Relaxed structures: Ba2SO

The S and O atoms of Ba2SO were arranged in different patterns on the sites that they share. All patterns used one cell of 16 atoms with 8 of these sites, and the atoms and the lattice relaxed.

Ba2SO (Pnnm), relaxed in PBEsol (Quantum ESPRESSO):
{"group": "Pnnm", "cell": {"a": 7.325, "b": 7.507, "c": 3.862}, "sites": [["Ba", "4g", 0.2008, 0.3573, 0], ["O", "2d", 0, 0.5, 0.5], ["S", "2a", 0, 0, 0]]}

Ba2SO (Cc), relaxed in HSE06 (VASP):
{"group": "Cc", "cell": {"a": 8.542, "b": 14.9, "c": 7.949, "beta": 113.91}, "sites": [["Ba", "4a", 0.0042, 0.4889, 0.2181], ["Ba", "4a", 0.0134, 0.064, 0.7139], ["Ba", "4a", 0.2306, 0.2023, 0.3022], ["Ba", "4a", 0.3279, 0.241, 0.8286], ["O", "4a", 0.1082, 0.1767, 0.5268], ["O", "4a", 0.3333, 0.0631, 0.9064], ["S", "4a", 0.1134, 0.3472, 0.9845], ["S", "4a", 0.3689, 0.3842, 0.5196]]}

Ba2SO (Cc), relaxed in PBEsol (Quantum ESPRESSO):
{"group": "Cc", "cell": {"a": 8.462, "b": 14.605, "c": 7.893, "beta": 114.15}, "sites": [["Ba", "4a", 0.0168, 0.3023, 0.2068], ["Ba", "4a", 0.2403, 0.4391, 0.7824], ["Ba", "4a", 0.248, 0.0161, 0.2759], ["Ba", "4a", 0.4187, 0.2425, 0.174], ["O", "4a", 0.1364, 0.3317, 0.976], ["O", "4a", 0.418, 0.0652, 0.0821], ["S", "4a", 0.1317, 0.152, 0.5162], ["S", "4a", 0.39, 0.3806, 0.4867]]}

Ba2SO (Cc), relaxed in r2SCAN (VASP):
{"group": "Cc", "cell": {"a": 8.533, "b": 14.782, "c": 7.95, "beta": 113.85}, "sites": [["Ba", "4a", 0.0042, 0.4867, 0.2198], ["Ba", "4a", 0.0102, 0.0629, 0.7165], ["Ba", "4a", 0.231, 0.1971, 0.2969], ["Ba", "4a", 0.335, 0.2394, 0.829], ["O", "4a", 0.1136, 0.1709, 0.527], ["O", "4a", 0.331, 0.0618, 0.9119], ["S", "4a", 0.1171, 0.3455, 0.9818], ["S", "4a", 0.3578, 0.3823, 0.5172]]}
